Relaxed structures: Sc5Co4Pd

In Sc5Co4Pd, every Co atom was replaced by Mn, Fe, Rh or Ir. Each began in the structure of Sc5Co4Pd, and the atoms and the lattice relaxed within its symmetry.

Sc5Mn4Pd (P4/mmm), spin-polarized, unstable to distortion according to a learned potential, relaxed in PBEsol (Quantum ESPRESSO):
{"group": "P4/mmm", "cell": {"a": 3.188, "c": 15.782}, "sites": [["Mn", "2h", 0.5, 0.5, 0.1005], ["Mn", "2h", 0.5, 0.5, 0.2956], ["Pd", "1d", 0.5, 0.5, 0.5], ["Sc", "1a", 0, 0, 0], ["Sc", "2g", 0, 0, 0.2004], ["Sc", "2g", 0, 0, 0.3936]]}

Sc5Fe4Pd (P4/mmm), spin-polarized, unstable to distortion according to a learned potential, relaxed in PBEsol (Quantum ESPRESSO):
{"group": "P4/mmm", "cell": {"a": 3.125, "c": 15.534}, "sites": [["Fe", "2h", 0.5, 0.5, 0.0939], ["Fe", "2h", 0.5, 0.5, 0.2955], ["Pd", "1d", 0.5, 0.5, 0.5], ["Sc", "1a", 0, 0, 0], ["Sc", "2g", 0, 0, 0.1985], ["Sc", "2g", 0, 0, 0.3885]]}

Sc5Rh4Pd (P4/mmm), relaxed in PBEsol (Quantum ESPRESSO):
{"group": "P4/mmm", "cell": {"a": 3.168, "c": 16.345}, "sites": [["Pd", "1d", 0.5, 0.5, 0.5], ["Rh", "2h", 0.5, 0.5, 0.099], ["Rh", "2h", 0.5, 0.5, 0.2978], ["Sc", "1a", 0, 0, 0], ["Sc", "2g", 0, 0, 0.1974], ["Sc", "2g", 0, 0, 0.3954]]}

Sc5Ir4Pd (P4/mmm), relaxed in PBEsol (Quantum ESPRESSO):
{"group": "P4/mmm", "cell": {"a": 3.144, "c": 16.642}, "sites": [["Ir", "2h", 0.5, 0.5, 0.0985], ["Ir", "2h", 0.5, 0.5, 0.2969], ["Pd", "1d", 0.5, 0.5, 0.5], ["Sc", "1a", 0, 0, 0], ["Sc", "2g", 0, 0, 0.1961], ["Sc", "2g", 0, 0, 0.3934]]}

Sc5Rh4Pd (P4/mmm), held on the lattice of Sc5Co4Pd, relaxed in r2SCAN (VASP):
{"group": "P4/mmm", "cell": {"a": 3.093, "c": 16.244}, "sites": [["Pd", "1d", 0.5, 0.5, 0.5], ["Rh", "2h", 0.5, 0.5, 0.0991], ["Rh", "2h", 0.5, 0.5, 0.2978], ["Sc", "1a", 0, 0, 0], ["Sc", "2g", 0, 0, 0.1976], ["Sc", "2g", 0, 0, 0.3957]]}

Sc5Rh4Pd (P4/mmm), held on the lattice of Sc5Co4Pd, relaxed in PBEsol (Quantum ESPRESSO):
{"group": "P4/mmm", "cell": {"a": 3.06, "c": 16.037}, "sites": [["Pd", "1d", 0.5, 0.5, 0.5], ["Rh", "2h", 0.5, 0.5, 0.0991], ["Rh", "2h", 0.5, 0.5, 0.2978], ["Sc", "1a", 0, 0, 0], ["Sc", "2g", 0, 0, 0.1977], ["Sc", "2g", 0, 0, 0.3958]]}
